Relaxed structures: SnGeO3

Biaxial strain was applied to SnGeO3 in the (001) plane. Positive strain is tensile. Indices refer to the conventional cell of the ordered crystal (C2/m). The atoms and the rest of the lattice relaxed, so that the only stress is the imposed one.

SnGeO3 (C2/m), relaxed in r2SCAN+D3(BJ) (VASP):
{"group": "C2/m", "cell": {"a": 14.018, "b": 2.972, "c": 7.484, "beta": 119.29}, "sites": [["Ge", "4i", 0.1527, 0.5, 0.9691], ["O", "4i", 0.0111, 0.5, 0.7525], ["O", "4i", 0.1277, 0, 0.103], ["O", "4i", 0.1924, 0, 0.8487], ["Sn", "4i", 0.1099, 0, 0.3706]]}

SnGeO3 (C2/m), relaxed in rev-vdW-DF2 (VASP):
{"group": "C2/m", "cell": {"a": 14.19, "b": 3.01, "c": 7.462, "beta": 120.27}, "sites": [["Ge", "4i", 0.1522, 0.5, 0.968], ["O", "4i", 0.0095, 0.5, 0.7434], ["O", "4i", 0.1278, 0, 0.1025], ["O", "4i", 0.1914, 0, 0.8443], ["Sn", "4i", 0.1124, 0, 0.3785]]}

SnGeO3 (C2/m), relaxed in r2SCAN+rVV10 (VASP):
{"group": "C2/m", "cell": {"a": 14.023, "b": 2.975, "c": 7.451, "beta": 119.72}, "sites": [["Ge", "4i", 0.1522, 0.5, 0.9686], ["O", "4i", 0.0091, 0.5, 0.7484], ["O", "4i", 0.1276, 0, 0.1038], ["O", "4i", 0.1915, 0, 0.8468], ["Sn", "4i", 0.112, 0, 0.375]]}

SnGeO3 (C2/m), relaxed in vdW-DF-cx (SIESTA):
{"group": "C2/m", "cell": {"a": 14.04, "b": 3.029, "c": 7.342, "beta": 120.33}, "sites": [["Ge", "4i", 0.1503, 0.5, 0.3364], ["O", "4i", 0.0061, 0.5, 0.2938], ["O", "4i", 0.1254, 0, 0.1525], ["O", "4i", 0.1896, 0, 0.5448], ["Sn", "4i", 0.1196, 0, 0.8397]]}

SnGeO3 (C2/m), -1.5% biaxial strain in the (001) plane, relaxed in r2SCAN+D3(BJ) (VASP):
{"group": "C2/m", "cell": {"a": 13.827, "b": 2.928, "c": 7.399, "beta": 116.06}, "sites": [["Ge", "4i", 0.1511, 0.5, 0.9615], ["O", "4i", 0.0162, 0.5, 0.7443], ["O", "4i", 0.1197, 0, 0.092], ["O", "4i", 0.1986, 0, 0.8487], ["Sn", "4i", 0.1049, 0, 0.3665]]}

SnGeO3 (C2/m), -1.5% biaxial strain in the (001) plane, relaxed in rev-vdW-DF2 (VASP):
{"group": "C2/m", "cell": {"a": 13.979, "b": 2.965, "c": 7.406, "beta": 117.5}, "sites": [["Ge", "4i", 0.1506, 0.5, 0.9619], ["O", "4i", 0.0135, 0.5, 0.7373], ["O", "4i", 0.1208, 0, 0.0934], ["O", "4i", 0.1964, 0, 0.8449], ["Sn", "4i", 0.1087, 0, 0.3749]]}

SnGeO3 (C2/m), -1.5% biaxial strain in the (001) plane, relaxed in r2SCAN+rVV10 (VASP):
{"group": "C2/m", "cell": {"a": 13.825, "b": 2.93, "c": 7.366, "beta": 115.99}, "sites": [["Ge", "4i", 0.1507, 0.5, 0.9608], ["O", "4i", 0.0155, 0.5, 0.741], ["O", "4i", 0.1188, 0, 0.0918], ["O", "4i", 0.1986, 0, 0.8474], ["Sn", "4i", 0.1053, 0, 0.3689]]}

SnGeO3 (C2/m), -1.5% biaxial strain in the (001) plane, relaxed in vdW-DF-cx (SIESTA):
{"group": "C2/m", "cell": {"a": 14.069, "b": 2.983, "c": 7.297, "beta": 119.19}, "sites": [["Ge", "4i", 0.149, 0.5, 0.96], ["O", "4i", 0.0108, 0.5, 0.7165], ["O", "4i", 0.1188, 0, 0.0911], ["O", "4i", 0.1944, 0, 0.8365], ["Sn", "4i", 0.1153, 0, 0.3943]]}

SnGeO3 (C2/m), -0.75% biaxial strain in the (001) plane, relaxed in r2SCAN+D3(BJ) (VASP):
{"group": "C2/m", "cell": {"a": 13.926, "b": 2.951, "c": 7.451, "beta": 117.87}, "sites": [["Ge", "4i", 0.1519, 0.5, 0.9655], ["O", "4i", 0.0132, 0.5, 0.7486], ["O", "4i", 0.1239, 0, 0.0978], ["O", "4i", 0.1951, 0, 0.8488], ["Sn", "4i", 0.1079, 0, 0.3687]]}

SnGeO3 (C2/m), -0.75% biaxial strain in the (001) plane, relaxed in rev-vdW-DF2 (VASP):
{"group": "C2/m", "cell": {"a": 14.084, "b": 2.987, "c": 7.437, "beta": 119.03}, "sites": [["Ge", "4i", 0.1514, 0.5, 0.9651], ["O", "4i", 0.0111, 0.5, 0.7403], ["O", "4i", 0.1244, 0, 0.0982], ["O", "4i", 0.1936, 0, 0.8446], ["Sn", "4i", 0.111, 0, 0.3772]]}

SnGeO3 (C2/m), -0.75% biaxial strain in the (001) plane, relaxed in r2SCAN+rVV10 (VASP):
{"group": "C2/m", "cell": {"a": 13.922, "b": 2.952, "c": 7.415, "beta": 118.16}, "sites": [["Ge", "4i", 0.1513, 0.5, 0.9651], ["O", "4i", 0.0116, 0.5, 0.7447], ["O", "4i", 0.1236, 0, 0.0985], ["O", "4i", 0.1944, 0, 0.847], ["Sn", "4i", 0.1096, 0, 0.3729]]}

SnGeO3 (C2/m), -0.75% biaxial strain in the (001) plane, relaxed in vdW-DF-cx (SIESTA):
{"group": "C2/m", "cell": {"a": 14.178, "b": 3.006, "c": 7.323, "beta": 120.74}, "sites": [["Ge", "4i", 0.1495, 0.5, 0.9621], ["O", "4i", 0.0081, 0.5, 0.7174], ["O", "4i", 0.1221, 0, 0.0947], ["O", "4i", 0.1918, 0, 0.8354], ["Sn", "4i", 0.1179, 0, 0.3972]]}

SnGeO3 (C2/m), +0.75% biaxial strain in the (001) plane, relaxed in r2SCAN+D3(BJ) (VASP):
{"group": "C2/m", "cell": {"a": 14.134, "b": 2.995, "c": 7.521, "beta": 120.57}, "sites": [["Ge", "4i", 0.1537, 0.5, 0.972], ["O", "4i", 0.0095, 0.5, 0.7566], ["O", "4i", 0.1312, 0, 0.1074], ["O", "4i", 0.1902, 0, 0.8486], ["Sn", "4i", 0.1113, 0, 0.3708]]}

SnGeO3 (C2/m), +0.75% biaxial strain in the (001) plane, relaxed in rev-vdW-DF2 (VASP):
{"group": "C2/m", "cell": {"a": 14.297, "b": 3.033, "c": 7.482, "beta": 121.24}, "sites": [["Ge", "4i", 0.1531, 0.5, 0.9703], ["O", "4i", 0.0086, 0.5, 0.7462], ["O", "4i", 0.1305, 0, 0.1058], ["O", "4i", 0.1899, 0, 0.844], ["Sn", "4i", 0.1129, 0, 0.3787]]}

SnGeO3 (C2/m), +0.75% biaxial strain in the (001) plane, relaxed in r2SCAN+rVV10 (VASP):
{"group": "C2/m", "cell": {"a": 14.131, "b": 2.997, "c": 7.489, "beta": 120.99}, "sites": [["Ge", "4i", 0.1532, 0.5, 0.9718], ["O", "4i", 0.0076, 0.5, 0.753], ["O", "4i", 0.1313, 0, 0.1084], ["O", "4i", 0.1892, 0, 0.8468], ["Sn", "4i", 0.1134, 0, 0.3753]]}

SnGeO3 (C2/m), +0.75% biaxial strain in the (001) plane, relaxed in vdW-DF-cx (SIESTA):
{"group": "C2/m", "cell": {"a": 13.896, "b": 3.051, "c": 7.354, "beta": 119.64}, "sites": [["Ge", "4i", 0.1509, 0.5, 0.3364], ["O", "4i", 0.005, 0.5, 0.2908], ["O", "4i", 0.1276, 0, 0.155], ["O", "4i", 0.1883, 0, 0.5431], ["Sn", "4i", 0.1204, 0, 0.8405]]}

SnGeO3 (C2/m), +1.5% biaxial strain in the (001) plane, relaxed in r2SCAN+D3(BJ) (VASP):
{"group": "C2/m", "cell": {"a": 14.239, "b": 3.017, "c": 7.567, "beta": 121.69}, "sites": [["Ge", "4i", 0.155, 0.5, 0.9759], ["O", "4i", 0.0086, 0.5, 0.7627], ["O", "4i", 0.1352, 0, 0.1126], ["O", "4i", 0.1881, 0, 0.849], ["Sn", "4i", 0.1119, 0, 0.37]]}

SnGeO3 (C2/m), +1.5% biaxial strain in the (001) plane, relaxed in rev-vdW-DF2 (VASP):
{"group": "C2/m", "cell": {"a": 14.224, "b": 3.055, "c": 7.511, "beta": 121.07}, "sites": [["Ge", "4i", 0.1542, 0.5, 0.3353], ["O", "4i", 0.0076, 0.5, 0.265], ["O", "4i", 0.1337, 0, 0.1576], ["O", "4i", 0.1882, 0, 0.5324], ["Sn", "4i", 0.1136, 0, 0.8487]]}

SnGeO3 (C2/m), +1.5% biaxial strain in the (001) plane, relaxed in r2SCAN+rVV10 (VASP):
{"group": "C2/m", "cell": {"a": 14.236, "b": 3.019, "c": 7.525, "beta": 121.89}, "sites": [["Ge", "4i", 0.1544, 0.5, 0.9746], ["O", "4i", 0.0069, 0.5, 0.7578], ["O", "4i", 0.1344, 0, 0.1122], ["O", "4i", 0.1876, 0, 0.8471], ["Sn", "4i", 0.1136, 0, 0.3741]]}

SnGeO3 (C2/m), +1.5% biaxial strain in the (001) plane, relaxed in vdW-DF-cx (SIESTA):
{"group": "C2/m", "cell": {"a": 13.759, "b": 3.074, "c": 7.372, "beta": 118.94}, "sites": [["Ge", "4i", 0.1516, 0.5, 0.3363], ["O", "4i", 0.004, 0.5, 0.2877], ["O", "4i", 0.13, 0, 0.1576], ["O", "4i", 0.187, 0, 0.5413], ["Sn", "4i", 0.1209, 0, 0.8412]]}

SnGeO3 (C2/m), +1.5% biaxial strain in the (001) plane, other dimensions held, relaxed in r2SCAN+D3(BJ) (VASP):
{"group": "C2/m", "cell": {"a": 14.239, "b": 3.017, "c": 7.518, "beta": 119.94}, "sites": [["Ge", "4i", 0.1547, 0.5, 0.9729], ["O", "4i", 0.0122, 0.5, 0.7612], ["O", "4i", 0.1315, 0, 0.1074], ["O", "4i", 0.1915, 0, 0.8503], ["Sn", "4i", 0.1068, 0, 0.3652]]}

SnGeO3 (C2/m), +1.5% biaxial strain in the (001) plane, other dimensions held, relaxed in rev-vdW-DF2 (VASP):
{"group": "C2/m", "cell": {"a": 14.403, "b": 3.055, "c": 7.491, "beta": 120.64}, "sites": [["Ge", "4i", 0.1542, 0.5, 0.9714], ["O", "4i", 0.0111, 0.5, 0.7514], ["O", "4i", 0.131, 0, 0.1061], ["O", "4i", 0.1911, 0, 0.8459], ["Sn", "4i", 0.1087, 0, 0.3725]]}

SnGeO3 (C2/m), +1.5% biaxial strain in the (001) plane, other dimensions held, relaxed in r2SCAN+rVV10 (VASP):
{"group": "C2/m", "cell": {"a": 14.236, "b": 3.019, "c": 7.479, "beta": 120.18}, "sites": [["Ge", "4i", 0.1543, 0.5, 0.9725], ["O", "4i", 0.0106, 0.5, 0.7573], ["O", "4i", 0.1312, 0, 0.1078], ["O", "4i", 0.1908, 0, 0.8486], ["Sn", "4i", 0.1084, 0, 0.3692]]}

SnGeO3 (C2/m), +1.5% biaxial strain in the (001) plane, other dimensions held, relaxed in vdW-DF-cx (SIESTA):
{"group": "C2/m", "cell": {"a": 14.129, "b": 3.074, "c": 7.37, "beta": 119.74}, "sites": [["Ge", "4i", 0.1521, 0.5, 0.3379], ["O", "4i", 0.0078, 0.5, 0.2908], ["O", "4i", 0.1278, 0, 0.1558], ["O", "4i", 0.1898, 0, 0.5438], ["Sn", "4i", 0.1158, 0, 0.8393]]}
